Relaxed structures: AuAg

The outermost plane of Ag on both faces of a (11-20) film of AuAg was replaced by Cu, Zn or Pt. The film has 10 atoms in its cell. They relaxed, at the in-plane lattice that an earlier step gave it.

A (11-20) film of AuAg, about 7 Å thick, relaxed in PBEsol (VASP):
10
Lattice="4.7301 0 0 0 4.9636 0 0 0 18.746" pbc="T T F"
Ag 0 0.886 6.561
Au 2.365 2.409 6.624
Ag 0 3.343 7.89
Au 2.365 4.929 7.856
Ag 0 0.823 9.373
Au 2.365 2.514 9.373
Ag 0 3.343 10.856
Au 2.365 4.929 10.89
Au 2.365 2.409 12.122
Ag 0 0.886 12.185

A (11-20) film of AuAg, about 7 Å thick, with Cu for the outermost Ag, relaxed in PBEsol (VASP):
10
Lattice="4.7301 0 0 0 4.9636 0 0 0 18.6331" pbc="T T F"
Au 2.365 2.321 6.592
Cu 0 0.954 6.768
Au 2.365 4.887 7.726
Ag 0 3.38 7.768
Ag 0 0.83 9.317
Au 2.365 2.558 9.317
Ag 0 3.38 10.865
Au 2.365 4.887 10.907
Cu 0 0.954 11.865
Au 2.365 2.321 12.041

A (11-20) film of AuAg, about 7 Å thick, with Zn for the outermost Ag, relaxed in PBEsol (VASP):
10
Lattice="4.7301 0 0 0 4.9636 0 0 0 18.6331" pbc="T T F"
Au 2.365 2.347 6.57
Zn 0 0.949 6.691
Ag 0 3.374 7.786
Au 2.365 4.899 7.764
Ag 0 0.836 9.317
Au 2.365 2.499 9.317
Ag 0 3.374 10.847
Au 2.365 4.899 10.869
Zn 0 0.949 11.942
Au 2.365 2.347 12.063

A (11-20) film of AuAg, about 7 Å thick, with Pt for the outermost Ag, relaxed in PBEsol (VASP):
10
Lattice="4.7301 0 0 0 4.9636 0 0 0 18.6331" pbc="T T F"
Au 2.365 2.313 6.551
Pt 0 0.964 6.677
Au 2.365 4.864 7.733
Ag 0 3.398 7.8
Ag 0 0.854 9.317
Au 2.365 2.541 9.317
Ag 0 3.398 10.833
Au 2.365 4.864 10.9
Pt 0 0.964 11.956
Au 2.365 2.313 12.082
